Relaxed structures: Hf2S3Se

In Hf2S3Se, every Hf atom was replaced by Ti, Ge or Zr. Each began in the structure of Hf2S3Se, and the atoms and the lattice relaxed within its symmetry.

Hf2S3Se (Pm), relaxed in r2SCAN+D3(BJ) (VASP):
{"group": "Pm", "cell": {"a": 5.978, "b": 3.651, "c": 6.32, "beta": 90.13}, "sites": [["Hf", "1a", 0.9923, 0, 0.9976], ["Hf", "1b", 0.9956, 0.5, 0.5024], ["S", "1a", 0.2332, 0, 0.6674], ["S", "1a", 0.76, 0, 0.3325], ["S", "1b", 0.7566, 0.5, 0.8332], ["Se", "1b", 0.2624, 0.5, 0.1669]]}

Hf2S3Se (Pm), relaxed in rev-vdW-DF2 (VASP):
{"group": "Pm", "cell": {"a": 5.941, "b": 3.643, "c": 6.307, "beta": 90.12}, "sites": [["Hf", "1a", 0.9917, 0, 0.9976], ["Hf", "1b", 0.9956, 0.5, 0.5024], ["S", "1a", 0.2382, 0, 0.6674], ["S", "1a", 0.7549, 0, 0.3327], ["S", "1b", 0.7513, 0.5, 0.8331], ["Se", "1b", 0.2682, 0.5, 0.1669]]}

Ti2S3Se (Pm), relaxed in rev-vdW-DF2 (VASP):
{"group": "Pm", "cell": {"a": 5.792, "b": 3.414, "c": 5.915, "beta": 90.04}, "sites": [["S", "1a", 0.2409, 0, 0.6665], ["S", "1a", 0.7544, 0, 0.3322], ["S", "1b", 0.7495, 0.5, 0.8337], ["Se", "1b", 0.2708, 0.5, 0.167], ["Ti", "1a", 0.9902, 0, 0.9964], ["Ti", "1b", 0.9941, 0.5, 0.5042]]}

Ge2S3Se (Pm), relaxed in r2SCAN+D3(BJ) (VASP):
{"group": "Pm", "cell": {"a": 5.943, "b": 3.455, "c": 5.974, "beta": 90.0}, "sites": [["Ge", "1a", 0.9956, 0, 0.9973], ["Ge", "1b", 0.9969, 0.5, 0.5025], ["S", "1a", 0.2257, 0, 0.6687], ["S", "1a", 0.7664, 0, 0.3338], ["S", "1b", 0.7643, 0.5, 0.8323], ["Se", "1b", 0.2512, 0.5, 0.1654]]}

Ge2S3Se (Pm), relaxed in rev-vdW-DF2 (VASP):
{"group": "Pm", "cell": {"a": 5.883, "b": 3.483, "c": 6.028, "beta": 90.01}, "sites": [["Ge", "1a", 0.9942, 0, 0.003], ["Ge", "1b", 0.9978, 0.5, 0.4973], ["S", "1a", 0.2318, 0, 0.3306], ["S", "1a", 0.7603, 0, 0.6654], ["S", "1b", 0.7577, 0.5, 0.1687], ["Se", "1b", 0.2582, 0.5, 0.8351]]}

Zr2S3Se (Pm), relaxed in rev-vdW-DF2 (VASP):
{"group": "Pm", "cell": {"a": 5.92, "b": 3.681, "c": 6.373, "beta": 90.14}, "sites": [["S", "1a", 0.2408, 0, 0.6674], ["S", "1a", 0.7529, 0, 0.3326], ["S", "1b", 0.749, 0.5, 0.833], ["Se", "1b", 0.2707, 0.5, 0.1669], ["Zr", "1a", 0.9909, 0, 0.9976], ["Zr", "1b", 0.9957, 0.5, 0.5024]]}

Ge2S3Se (Pm), held on the lattice of Hf2S3Se, relaxed in r2SCAN+D3(BJ) (VASP):
{"group": "Pm", "cell": {"a": 5.978, "b": 3.652, "c": 6.319, "beta": 90.13}, "sites": [["Ge", "1a", 0.9978, 0, 0.9957], ["Ge", "1b", 0.9953, 0.5, 0.5036], ["S", "1a", 0.2167, 0, 0.6692], ["S", "1a", 0.7749, 0, 0.3337], ["S", "1b", 0.7731, 0.5, 0.8318], ["Se", "1b", 0.2423, 0.5, 0.166]]}

Ge2S3Se (Pm), held on the lattice of Hf2S3Se, relaxed in rev-vdW-DF2 (VASP):
{"group": "Pm", "cell": {"a": 5.94, "b": 3.646, "c": 6.305, "beta": 90.14}, "sites": [["Ge", "1a", 0.9971, 0, 0.9958], ["Ge", "1b", 0.9956, 0.5, 0.5035], ["S", "1a", 0.2235, 0, 0.6695], ["S", "1a", 0.7676, 0, 0.3338], ["S", "1b", 0.7659, 0.5, 0.8316], ["Se", "1b", 0.2503, 0.5, 0.1658]]}
